Relaxed structures: Ag2SeO3

In Ag2SeO3, one Se atom in 8 was replaced by Ga or Sb. All runs used one cell of 48 atoms, in which the atoms and the lattice relaxed.

Ag2SeO3 (P21/c), relaxed in HSE06:
{"group": "P2_1/c", "cell": {"a": 4.956, "b": 10.427, "c": 7.208, "beta": 90.47}, "sites": [["Ag", "4e", 0.2421, 0.2327, 0.619], ["Ag", "4e", 0.2445, 0.5694, 0.6274], ["O", "4e", 0.1097, 0.118, 0.3573], ["O", "4e", 0.2585, 0.0153, 0.8185], ["O", "4e", 0.2979, 0.7354, 0.2962], ["Se", "4e", 0.2325, 0.6054, 0.1609]]}

Ag2SeO3 (P21/c), relaxed in r2SCAN:
{"group": "P2_1/c", "cell": {"a": 4.818, "b": 10.165, "c": 7.122, "beta": 93.19}, "sites": [["Ag", "4e", 0.2584, 0.2495, 0.4037], ["Ag", "4e", 0.2647, 0.5742, 0.3861], ["O", "4e", 0.1256, 0.1111, 0.641], ["O", "4e", 0.2457, 0.0295, 0.1935], ["O", "4e", 0.2854, 0.7285, 0.7043], ["Se", "4e", 0.2291, 0.5978, 0.8503]]}

Ga substituting for Se in Ag2SeO3 (P21/c), 1 in 8, spin-polarized, relaxed in HSE06:
48
Lattice="-5.2386 -0.0722 7.0654 4.6983 -0.2555 7.3195 -0.1618 10.3558 -0.2413" pbc="T T T"
Se -1.238 1.015 2.348
O 0.805 4.764 2.329
Ag -1.327 4.744 2.383
O 0.452 0.986 2.581
Ag -1.428 7.955 2.604
Ag 1.06 5.909 4.236
Ag 1.038 2.22 4.387
O -0.978 8.939 4.574
Se 0.728 9.079 4.651
O -1.394 5.167 4.817
O -1.709 2.562 4.932
O -4.185 7.915 5.29
O 1.082 7.723 5.617
O -4.141 0.157 5.702
Se -1.299 3.892 5.926
O 1.049 -0.018 6.01
O 0.393 3.629 6.03
Ag -1.656 0.581 6.215
Se 3.656 4.133 6.218
Ag -1.742 7.417 6.306
Ag 3.422 0.568 6.352
O -4.62 4.642 6.45
Ag 3.389 7.557 6.362
Ag -4.355 9.251 7.733
Ag 0.966 2.488 7.991
Ag -4.057 2.629 7.997
Ga -4.456 5.891 7.967
O -3.288 7.23 7.97
Ag 0.6 9.324 7.975
O -0.8 5.695 8.133
O -1.872 10.135 8.141
Se 0.854 5.933 8.247
O 3.709 6.242 8.291
O 3.153 9.851 8.303
O 3.316 2.125 8.662
O -1.833 2.395 8.656
O 0.929 7.341 9.182
O 1.233 4.734 9.459
Se -1.537 0.983 9.559
Ag -2 7.677 9.647
O 0.161 1.059 9.678
Ag -1.718 4.434 9.868
O -1.347 8.945 11.353
Ag 0.875 5.639 11.575
Se 0.337 9.019 11.618
Ag 0.802 2.173 11.737
O -1.753 5.215 12.071
O -1.366 2.66 12.377

Ga substituting for Se in Ag2SeO3 (P21/c), 1 in 8, spin-polarized, relaxed in PBEsol:
48
Lattice="-5.0965 0.1105 7.0449 4.5713 -0.1525 7.2946 -0.2612 9.7449 -0.0412" pbc="T T T"
O 0.999 4.453 2.319
Se -1.263 1.104 2.565
O 0.472 1.097 2.672
Ag -1.308 7.364 2.696
Ag -1.403 4.335 2.928
Ag 0.914 5.791 3.966
Ag 1 2.697 4.218
O -1.055 8.643 4.478
Se 0.682 8.784 4.579
O -1.456 5.022 5.106
O -1.683 2.372 5.201
O -3.778 7.274 5.198
O 0.969 7.317 5.471
O -3.844 0.114 5.616
O 1.114 0.191 5.875
O 0.442 3.505 6.235
Se -1.291 3.742 6.233
Se 3.348 3.91 6.339
Ag -1.673 7.311 6.377
Ag 3.243 7.338 6.433
O -4.58 4.445 6.501
Ag -1.545 0.533 6.587
Ag 3.512 0.538 6.606
Ag -3.935 2.495 7.81
Ag -4.488 9.022 7.842
Ag 0.475 9.005 7.877
Ga -4.459 5.732 7.97
O -0.936 5.657 7.958
O -3.288 7.14 7.997
Ag 0.831 2.247 8.06
Se 0.773 5.798 8.159
O 3.464 6.071 8.191
O 2.866 9.425 8.656
O -2.036 9.6 8.67
O 3.11 2.307 8.821
O -1.871 2.48 8.907
O 0.807 7.189 9.179
O 0.967 4.511 9.31
Ag -2.118 7.432 9.705
Se -1.553 1.114 9.891
O 0.168 1.184 9.948
Ag -1.73 4.612 9.905
Ag 0.701 5.15 11.423
O -1.313 8.344 11.487
Se 0.44 8.527 11.604
Ag 0.742 2.29 12.04
O -1.915 5.172 12.156
O -1.488 2.596 12.439

Ga substituting for Se in Ag2SeO3 (P21/c), 1 in 8, spin-polarized, relaxed in r2SCAN:
48
Lattice="-5.0692 0.0833 6.8161 4.6662 -0.1863 7.1451 -0.2583 10.1375 -0.0826" pbc="T T T"
Se -1.324 0.907 2.233
O 0.396 0.804 2.296
Ag -1.412 4.368 2.501
O 0.832 4.54 2.538
Ag -1.334 7.676 2.735
Ag 1.114 2.48 3.936
Ag 1.024 6.029 4.282
O -0.973 8.974 4.48
Se 0.75 9.132 4.538
O -1.604 2.78 4.592
O -1.364 5.391 4.833
O -3.871 7.912 5.296
O -3.839 0.38 5.53
O 1.119 0.406 5.569
O 1.076 7.894 5.693
O 0.462 3.756 5.845
Se -1.242 3.992 5.797
Ag -1.419 0.814 6.033
Ag 3.486 0.631 6.162
Se 3.489 4.152 6.181
Ag -1.615 7.498 6.331
O -4.534 4.612 6.359
Ag 3.415 7.595 6.532
Ag -3.939 2.474 7.382
Ag 0.892 2.339 7.607
Ag -4.237 9.15 7.718
Ag 0.384 9.135 7.84
O -0.838 5.683 7.88
Ga -4.361 5.789 7.916
O -3.237 7.18 7.984
Se 0.839 5.822 8.106
O -1.865 9.961 8.103
O 2.748 9.594 8.202
O 3.206 2.077 8.336
O 3.604 6.08 8.251
O -1.843 2.428 8.428
O 1.059 4.521 9.248
O 0.881 7.151 9.176
Se -1.499 1.049 9.382
O 0.199 1.18 9.506
Ag -1.82 7.503 9.603
Ag -1.788 4.486 9.662
Ag 0.92 5.655 11.348
O -1.192 8.917 11.264
Ag 0.84 2.513 11.416
Se 0.522 9.061 11.432
O -1.371 2.927 11.925
O -1.678 5.513 11.896

Sb substituting for Se in Ag2SeO3 (P21/c), 1 in 8, spin-polarized, relaxed in HSE06:
48
Lattice="-5.1093 -0.0181 7.0805 4.6151 -0.0916 7.344 -0.0657 10.5923 -0.0719" pbc="T T T"
O 1.177 7.859 2.163
O 1.241 4.965 2.316
Se -1.287 1.054 2.37
Ag -0.987 7.899 2.427
O 0.404 1.132 2.573
Ag -1.203 4.502 2.63
O -0.817 9.139 4.267
Ag 0.978 2.426 4.428
Ag 1.065 6.011 4.408
Se 0.826 9.394 4.667
O -1.419 5.441 4.864
O -1.613 2.826 4.982
O 3.217 2.752 5.167
O -3.693 8.185 5.585
O 1.061 8.055 5.7
O -3.785 0.202 5.834
O 0.779 0.056 5.876
Se -1.331 4.166 5.987
O 0.347 4.024 6.188
Se 3.445 4.111 6.172
Ag -1.46 7.67 6.25
Ag -1.459 0.759 6.278
Ag 3.356 0.732 6.368
Ag 3.349 7.683 6.354
Ag -3.991 9.826 7.942
Ag -3.985 2.791 8.049
Sb -3.876 6.287 8.003
Ag 0.872 2.81 8.115
Ag 0.82 9.708 8.11
O 3.872 6.388 8.193
O -0.76 6.756 8.354
O 3.156 10.353 8.443
Se 0.899 6.391 8.48
O -1.534 10.32 8.472
O -1.692 2.346 8.56
O 3.092 2.364 8.778
O 1.409 7.681 9.483
Se -1.446 1.041 9.626
O 0.864 5.1 9.585
Ag -1.549 4.462 9.84
O 0.223 1.199 9.875
Ag -1.676 8.132 9.971
Ag 0.739 2.426 11.76
Ag 0.76 5.967 11.829
O -1.068 9.347 11.831
Se 0.636 9.455 11.954
O -1.692 5.349 12.111
O 0.018 3.97 13.501

Sb substituting for Se in Ag2SeO3 (P21/c), 1 in 8, spin-polarized, relaxed in PBEsol (doubtful: it relaxed to a cell whose proportions differ from the given one's by over 8%):
48
Lattice="-4.8984 -0.0031 7.0778 4.6591 -0.0506 7.5148 -0.0469 9.7427 -0.0377" pbc="T T T"
O 1.163 7.419 2.034
O 1.201 4.51 2.291
Ag -1.031 7.281 2.483
Se -1.151 1.075 2.661
O 0.579 1.144 2.792
Ag -1.204 4.317 2.966
Ag 1.15 5.56 4.227
O -0.786 8.473 4.356
Ag 1.189 2.52 4.468
Se 0.921 8.705 4.652
O -1.289 5.074 5.108
O -1.5 2.44 5.314
O -3.527 7.317 5.283
O 3.317 2.383 5.509
O -3.687 0.195 5.614
O 1.182 7.294 5.633
O 0.897 0.158 5.928
O -4.319 3.724 6.299
Se -1.155 3.821 6.288
O 0.569 3.663 6.386
Ag -1.445 7.319 6.351
Se 3.503 3.789 6.508
Ag -1.401 0.555 6.624
Ag 3.373 7.324 6.592
Ag 3.425 0.562 6.843
Ag -3.798 9.076 7.642
Sb -3.684 5.801 7.88
Ag -3.652 2.337 7.982
Ag 1.055 9.083 8.044
Ag 1.139 2.359 8.177
O -0.713 6.187 8.216
O 3.867 5.94 8.274
Se 0.998 5.909 8.369
O -1.289 9.452 8.724
O -1.484 2.341 8.862
O 3.325 9.534 8.928
O 3.256 2.411 9.182
O 1.379 7.222 9.438
O 0.968 4.593 9.487
Se -1.229 0.998 9.916
Ag -1.64 7.274 10.022
O 0.486 1.167 10.114
Ag -1.411 4.279 10.173
Ag 0.992 5.298 11.655
O -0.929 8.536 11.79
Ag 1.03 2.434 11.907
Se 0.806 8.668 11.857
O -1.418 5.016 12.389

Sb substituting for Se in Ag2SeO3 (P21/c), 1 in 8, spin-polarized, relaxed in r2SCAN:
48
Lattice="-4.9952 0.0059 6.848 4.5995 -0.0949 7.1656 -0.0967 10.4053 -0.0576" pbc="T T T"
O -0.735 6.27 0.923
Se -1.319 0.916 2.309
O 1.251 4.674 2.287
O 1.222 7.559 2.32
O 0.39 0.991 2.467
Ag -1.197 4.326 2.513
Ag -0.989 7.724 2.518
Ag 0.969 2.613 4.075
O -0.776 9.101 4.279
Ag 1.057 6.006 4.363
Se 0.908 9.387 4.566
O -1.578 2.922 4.688
O -1.406 5.548 4.751
O -3.584 8.233 5.524
O -3.686 0.443 5.592
O 0.908 0.318 5.683
O 1.172 8.118 5.704
Se -1.328 4.204 5.806
Ag -1.36 0.833 6.047
O 0.369 4.071 5.999
Se 3.387 4.135 6.028
Ag 3.36 0.796 6.209
Ag -1.366 7.724 6.227
Ag 3.429 7.69 6.388
Ag -3.945 2.577 7.608
Ag 0.852 2.581 7.709
Ag -3.989 9.514 7.706
Sb -3.743 6.094 7.801
Ag 0.73 9.404 7.887
O -0.724 6.456 8.116
O -1.693 2.191 8.21
Se 0.971 6.169 8.241
O -1.593 9.967 8.259
O 3.061 9.956 8.276
O 3.055 2.169 8.43
O 0.959 4.801 9.266
Se -1.453 0.926 9.353
O 1.354 7.406 9.389
O 0.242 1.088 9.542
Ag -1.433 4.283 9.552
Ag -1.533 7.811 9.812
Ag 0.759 2.569 11.249
Ag 0.795 6.002 11.508
O -0.984 9.286 11.492
Se 0.731 9.441 11.605
O -1.81 2.831 11.777
O -1.615 5.46 11.787
O 0.095 4.005 13.105
